Crystal record: Fe3PtB4 (Pm)

Fe3PtB4 was built from Fe3CoB4 (Pm; itself made from FeB by substitution) by replacing Co by Pt.

Structure relaxed by PBEsol in the program VASP. Also run on that structure: BLYP (Quantum ESPRESSO).

Computing times, on virtual CPUs of a shared Intel Xeon server
Method | k-points | One run
PBEsol (VASP) | 10×14×8 | not given
BLYP (Quantum ESPRESSO) | 10×14×8 | 7 min on 12 CPUs
One run is the wall time to compute the 8-atom cell from scratch, at fixed geometry with those k-points, plus any analysis of its bands, orbitals and charges, which differs between methods.

The density of states is a broadened average over interpolated bands, and can be 20% or more from the value at the Fermi level itself. Bulk Fe3PtB4 was computed with parallel spins. At its relaxed geometry under PBEsol, one antiparallel start ends about 60 meV per magnetic atom higher, and no other order was tried. A review of the runs doubts the density of states, as the average over energy may be far from the value at the Fermi level itself, and can even change the other way.

The crystal is monoclinic (Pm). Its primitive cell in POSCAR format:
Fe3PtB4
1.0
0.0631 0 -3.9708
0 -3.1195 0
-5.435 0 0.1214
B Fe Pt
4 3 1
Direct
0.8731 0.5 0.0526
0.1268 0 0.9881
0.3926 0 0.4429
0.6157 0.5 0.5152
0.3799 0.5 0.1766
0.622 0 0.8388
0.8773 0 0.3067
0.1127 0.5 0.6791

Formation energy (eV/atom): PBEsol gives −0.301
Spin moment per atom (μB): PBEsol gives 0.26, BLYP gives 0.26
Volume per atom (Å³): PBEsol gives 8.41
Density of states at E_F (states/eV per atom): PBEsol gives 0.65, BLYP gives 0.59

It has no band gap in PBEsol, and the states at the Fermi level are mainly Fe d. The machine-learned potential SevenNet-0 has no result, as it relaxes the crystal to another structure.